Monoclinic Rb2Cr2Sb2O7 from first principles

The starting structure is that of K2Sb2Al2O7 (P-3m1), with Al replaced by Cr, and K replaced by Rb.

VASP relaxed the atoms and the lattice in PBE+U, with PBE PAW potentials (O, Cr_pv, Rb_sv, Sb), a 520 eV cutoff, Gaussian smearing of 0.05 eV, U = 3.7 eV on Cr d and 4×3×2 k-points along the computed cell's own vectors. r2SCAN was run once at that geometry, with no U, from the same starting spins. Its potential for Cr has the 3p shell in the core. The spins are collinear and spin–orbit coupling is left out, so no moment has an orbital part. An atom's moment is the part within a sphere round it, so the atoms' moments needn't add up to the cell's. In a test, such moments on V to Ni lay typically 0.2 to 0.4 μB from measured ordered moments. In a test, a search of spin orders like the one below ended with antiparallel spins for three in four known antiferromagnets, and with parallel ones for seven in eight ferromagnets.

Computing times, on virtual CPUs of a shared server
Method | k-points | Work | Runs | Total CPU time
PBE+U (VASP) | 4×3×2 | 1 cell of 26 atoms, relaxed | 21 | 14 h
r2SCAN (VASP) | 4×3×2 | 1 cell of 26 atoms, fixed geometry | 1 | 79 min
A total includes any relaxation, mostly from another method's geometry, and further runs for band edges, spin states, other properties or references, whose cells and meshes can differ.

A machine-learned potential finds that the relaxed structure, once disturbed, distorts and gains about 10 meV per atom or more. The PBE+U formation energy is against the pure elements, each relaxed by the same method but with no U on Cr. It includes the fitted corrections of Wang et al. (2021) that the Materials Project uses: −0.687 eV for each O and −1.999 eV for each Cr. In a test on known compounds, such values lay typically 0.05 eV per atom from measured enthalpies, and over 0.18 in one case of ten. It doesn't show whether the crystal is stable against other compounds.

The crystal is monoclinic (C2/m). Its 26-atom cell in fractional coordinates:
a, b, c = 6.279, 8.497, 10.088 Å; α, β, γ = 91.41°, 90°, 90°
O 0.5 0.7095 0.682
O 0 0.2905 0.818
O 0.2281 0.2822 0.5704
O 0.7281 0.7178 0.9296
O 0 0 0
O 0.2719 0.7178 0.9296
O 0.7719 0.2822 0.5704
O 0 0.7095 0.182
O 0.5 0.2905 0.318
O 0.7281 0.2822 0.0704
O 0.2281 0.7178 0.4296
O 0.5 0 0.5
O 0.7719 0.7178 0.4296
O 0.2719 0.2822 0.0704
Cr 0 0.7844 0.0055
Cr 0 0.2156 0.9945
Cr 0.5 0.7844 0.5055
Cr 0.5 0.2156 0.4945
Rb 0 0.5986 0.67
Rb 0.5 0.4014 0.83
Rb 0.5 0.5986 0.17
Rb 0 0.4014 0.33
Sb 0 0.1578 0.6527
Sb 0.5 0.8422 0.8473
Sb 0.5 0.1578 0.1527
Sb 0 0.8422 0.3473

Spin moments in μB, in the same order of atoms:
PBE+U: 0.01 0.01 0.00 0.00 0.00 0.00 0.00 −0.01 −0.01 0.00 0.00 0.00 0.00 0.00 2.81 −2.81 −2.81 2.81 0.00 0.00 0.00 0.00 0.02 0.02 −0.02 −0.02
r2SCAN: 0.00 0.00 0.02 0.02 0.00 0.02 0.02 0.00 0.00 −0.02 −0.02 0.00 −0.02 −0.02 2.68 −2.68 −2.68 2.68 0.00 0.00 0.00 0.00 0.02 0.02 −0.02 −0.02

Property | Method and value
Net spin moment of the 26-atom cell | PBE+U gives 0.00 μB, r2SCAN gives 0.01 μB
Formation energy | PBE+U gives −1.887 eV/atom
Volume | PBE+U gives 20.70 Å³ per atom

In PBE+U the state given has antiparallel spins that cancel, and a gap at the computed k-points. Its spins started with sizes of 4 μB on Cr. The cell was doubled to hold this order. The crystal was first relaxed from a start with parallel spins, and two other patterns of signs were then tried at that geometry. The lower lay 54 meV per atom of Cr below the first state, so it was relaxed in its turn and is the one given. The first had parallel spins, with a net moment of 12.00 μB for this cell. An order that wasn't tried may lie lower. The relaxation kept the symmetry of the atoms and their starting spins. Any distortions of under 0.02 Å were then averaged out. The crystal started in the space group P-3m1 and ended in C2/m. That change may belong to this one state at 0 K, and need not be seen in a sample.